Relaxed structures: Cu4In3GaO8

One point defect at a time was put into Cu4In3GaO8: O vacancy (site 2 of 4); In interstitial. The perfect cell has 32 atoms. Its lattice was held, and the atoms relaxed.

Cu4In3GaO8 (P2/m), relaxed in r2SCAN:
{"group": "P2/m", "cell": {"a": 5.587, "b": 3.219, "c": 11.528, "beta": 90.3}, "sites": [["Cu", "2m", 0.3129, 0, 0.246], ["Cu", "2n", 0.151, 0.5, 0.7547], ["Ga", "1a", 0, 0, 0], ["In", "1c", 0, 0, 0.5], ["In", "1e", 0.5, 0.5, 0], ["In", "1h", 0.5, 0.5, 0.5], ["O", "2m", 0.3093, 0, 0.0865], ["O", "2m", 0.3319, 0, 0.4048], ["O", "2n", 0.1471, 0.5, 0.9134], ["O", "2n", 0.1675, 0.5, 0.5956]]}

Cu4In3GaO8 (P2/m), relaxed in PBEsol:
{"group": "P2/m", "cell": {"a": 5.591, "b": 3.221, "c": 11.493, "beta": 90.28}, "sites": [["Cu", "2m", 0.3111, 0, 0.246], ["Cu", "2n", 0.1491, 0.5, 0.7547], ["Ga", "1a", 0, 0, 0], ["In", "1c", 0, 0, 0.5], ["In", "1e", 0.5, 0.5, 0], ["In", "1h", 0.5, 0.5, 0.5], ["O", "2m", 0.3095, 0, 0.087], ["O", "2m", 0.3318, 0, 0.4044], ["O", "2n", 0.1471, 0.5, 0.9132], ["O", "2n", 0.1673, 0.5, 0.5961]]}

Cu4In3GaO8 (P2/m), relaxed in r2SCAN+D4:
{"group": "P2/m", "cell": {"a": 5.567, "b": 3.206, "c": 11.514, "beta": 90.3}, "sites": [["Cu", "2m", 0.3135, 0, 0.2459], ["Cu", "2n", 0.1515, 0.5, 0.7547], ["Ga", "1a", 0, 0, 0], ["In", "1c", 0, 0, 0.5], ["In", "1e", 0.5, 0.5, 0], ["In", "1h", 0.5, 0.5, 0.5], ["O", "2m", 0.3093, 0, 0.0867], ["O", "2m", 0.3319, 0, 0.4046], ["O", "2n", 0.1471, 0.5, 0.9133], ["O", "2n", 0.1676, 0.5, 0.5959]]}

A neutral O vacancy (site 2 of 4) in Cu4In3GaO8 (P2/m), 32-atom cell, relaxed in r2SCAN (doubtful: the result may have an error that comes from the set-up or the analysis):
31
Lattice="0 -6.4385 0 5.5875 -3.2193 -0.0147 -0.0296 3.2193 11.5279" pbc="T T T"
In 2.787 -4.829 0.056
O 4.73 -8.048 0.972
O 1.699 -6.463 0.983
O 4.776 -4.829 1.011
O 1.699 -3.194 0.983
Cu 4.762 -8.048 2.82
Cu 1.661 -6.45 2.833
Cu 1.661 -3.208 2.833
Cu 4.888 -4.829 2.878
O 4.833 -4.829 4.739
O 1.829 -3.253 4.668
O 4.679 -1.61 4.664
O 1.829 0.033 4.668
In 2.909 -4.829 5.61
In 2.792 -1.61 5.682
In 0.063 -3.319 5.988
In 0.063 0.1 5.988
O 3.651 -6.421 6.847
O 3.651 -3.236 6.847
O 1.006 -1.61 6.916
Cu 0.548 1.61 8.419
Cu 3.775 -3.156 8.671
Cu 0.917 -1.61 8.731
Cu 3.775 -0.064 8.671
O 0.768 1.61 10.398
O 3.81 -3.196 10.509
O 0.795 -1.61 10.543
O 3.81 -0.023 10.509
Ga 5.542 -3.21 11.488
Ga 5.542 -0.009 11.488
In 2.729 1.61 11.458

A neutral O vacancy (site 2 of 4) in Cu4In3GaO8 (P2/m), 32-atom cell, relaxed in PBEsol (doubtful: the result may have an error that comes from the set-up or the analysis):
31
Lattice="0 -6.4411 0 5.591 -3.2205 -0.0139 -0.0281 3.2205 11.4934" pbc="T T T"
In 2.788 -4.831 0.065
O 4.731 -8.051 0.97
O 1.7 -6.47 0.986
O 4.78 -4.831 1.018
O 1.7 -3.192 0.986
Cu 4.781 -8.051 2.81
Cu 1.647 -6.455 2.825
Cu 1.647 -3.207 2.825
Cu 4.91 -4.831 2.874
O 1.827 -3.255 4.648
O 4.693 -1.61 4.642
O 1.827 0.035 4.648
O 4.852 -4.831 4.725
In 2.922 -4.831 5.579
In 2.799 -1.61 5.653
In 0.069 -3.325 5.985
In 0.069 0.105 5.985
O 3.651 -6.426 6.829
O 3.651 -3.236 6.829
O 1.016 -1.61 6.902
Cu 0.499 1.61 8.401
Cu 3.786 -3.132 8.642
Cu 3.786 -0.089 8.642
Cu 0.926 -1.61 8.707
O 0.764 1.61 10.358
O 3.81 -3.193 10.472
O 0.799 -1.61 10.51
O 3.81 -0.027 10.472
In 2.73 1.61 11.417
Ga 5.545 -3.211 11.455
Ga 5.545 -0.01 11.455

A neutral O vacancy (site 2 of 4) in Cu4In3GaO8 (P2/m), 32-atom cell, relaxed in r2SCAN+D4 (doubtful: the result may have an error that comes from the set-up or the analysis):
31
Lattice="0 -6.4126 0 5.5666 -3.2063 -0.0147 -0.0296 3.2063 11.5144" pbc="T T T"
In 2.777 -4.809 0.059
O 4.711 -8.016 0.971
O 1.692 -6.438 0.984
O 4.759 -4.809 1.011
O 1.692 -3.18 0.984
Cu 4.741 -8.016 2.816
Cu 1.658 -6.424 2.829
Cu 1.658 -3.194 2.829
Cu 4.867 -4.809 2.876
O 4.817 -4.809 4.734
O 1.82 -3.239 4.659
O 4.663 -1.603 4.656
O 1.82 0.033 4.659
In 2.897 -4.809 5.604
In 2.782 -1.603 5.671
In 0.065 -3.308 5.985
In 0.065 0.102 5.985
O 3.636 -6.396 6.841
O 3.636 -3.223 6.841
O 1.004 -1.603 6.911
Cu 0.56 1.603 8.404
Cu 3.754 -3.145 8.661
Cu 0.918 -1.603 8.722
Cu 3.754 -0.062 8.661
O 0.766 1.603 10.381
O 3.795 -3.182 10.495
O 0.792 -1.603 10.53
O 3.795 -0.024 10.495
In 2.718 1.603 11.442
Ga 5.521 -3.197 11.474
Ga 5.521 -0.009 11.474

A neutral In interstitial in Cu4In3GaO8 (P2/m), 32-atom cell, relaxed in r2SCAN:
33
Lattice="0 -6.4385 0 5.5875 -3.2193 -0.0147 -0.0296 3.2193 11.5279" pbc="T T T"
In 2.816 -8.032 0.081
In 2.827 -4.823 0.054
Ga 0.003 -3.201 0.09
Ga 0.031 0.008 0.126
O 4.798 -7.994 1.045
O 1.738 -3.22 1.024
O 1.77 -6.438 1.07
O 4.766 -4.837 1.052
Cu 4.752 -7.996 2.856
Cu 1.789 -6.445 2.885
Cu 4.734 -4.844 2.858
Cu 1.753 -3.216 2.852
O 4.647 -4.822 4.67
O 1.86 -3.202 4.672
O 4.648 -1.609 4.67
O 1.854 0.001 4.699
In 2.781 -4.803 5.734
In -0.002 -3.216 5.745
In 5.572 -3.229 5.734
In 2.811 -1.602 5.762
O 3.745 -6.377 6.872
O 0.885 -4.838 6.895
O 3.73 -3.217 6.892
O 0.957 -1.645 6.89
In 1.785 0.103 8.627
Cu 4.181 -6.069 8.749
Cu 3.828 -3.232 8.718
Cu 0.855 -2.133 8.755
Cu 0.278 1.974 8.773
O 3.859 -3.219 10.548
O 0.84 -1.713 10.6
O 3.9 0.043 10.629
O 0.769 1.627 10.617

A neutral In interstitial in Cu4In3GaO8 (P2/m), 32-atom cell, relaxed in PBEsol:
33
Lattice="0 -6.4411 0 5.591 -3.2205 -0.0139 -0.0281 3.2205 11.4934" pbc="T T T"
In 2.821 -8.032 0.085
In 2.832 -4.824 0.054
Ga 0.004 -3.199 0.087
Ga 0.034 0.01 0.124
O 4.808 -8.001 1.04
O 4.774 -4.83 1.047
O 1.74 -3.219 1.019
O 1.773 -6.439 1.075
Cu 4.768 -8.017 2.844
Cu 4.743 -4.822 2.848
Cu 1.755 -3.22 2.839
Cu 1.772 -6.443 2.885
O 1.871 -3.202 4.648
O 4.646 -1.623 4.649
O 4.639 -4.809 4.651
O 1.849 0.004 4.692
In 2.776 -4.804 5.737
In -0.005 -3.216 5.688
In 5.574 -3.231 5.742
In 2.812 -1.599 5.756
O 3.767 -6.375 6.86
O 0.865 -4.817 6.886
O 3.727 -3.217 6.888
O 0.95 -1.669 6.875
Cu 4.186 -6.074 8.711
Cu 3.834 -3.234 8.699
Cu 0.862 -2.149 8.717
In 1.789 0.086 8.655
Cu 0.281 1.961 8.73
O 3.865 -3.22 10.517
O 0.851 -1.72 10.551
O 3.906 0.05 10.576
O 0.769 1.633 10.567

A neutral In interstitial in Cu4In3GaO8 (P2/m), 32-atom cell, relaxed in r2SCAN+D4:
33
Lattice="0 -6.4126 0 5.5666 -3.2063 -0.0147 -0.0296 3.2063 11.5144" pbc="T T T"
In 2.819 -4.806 0.052
Ga 0.006 -3.193 0.088
In 2.806 -1.592 0.081
Ga 0.032 0.003 0.125
O 4.783 -7.966 1.043
O 1.734 -3.212 1.026
O 1.764 -6.416 1.069
O 4.75 -4.82 1.051
Cu 1.752 -3.204 2.849
Cu 4.732 -7.968 2.851
Cu 1.785 -6.421 2.88
Cu 4.714 -4.823 2.854
O 4.627 -4.801 4.662
O 1.853 -3.185 4.665
O 4.63 -1.604 4.663
O 1.846 0.001 4.69
In 2.768 -4.782 5.727
In -0.003 -3.203 5.738
In 5.551 -3.218 5.731
In 2.802 -1.592 5.758
O 3.731 -6.344 6.866
O 0.878 -4.82 6.891
O 3.713 -3.203 6.888
O 0.957 -1.641 6.884
In 1.78 0.117 8.629
Cu 4.173 -5.988 8.737
Cu 3.805 -3.219 8.709
Cu 0.891 -2.142 8.743
Cu 0.225 1.956 8.762
O 3.845 -3.21 10.534
O 0.841 -1.711 10.584
O 3.887 0.042 10.611
O 0.764 1.61 10.6
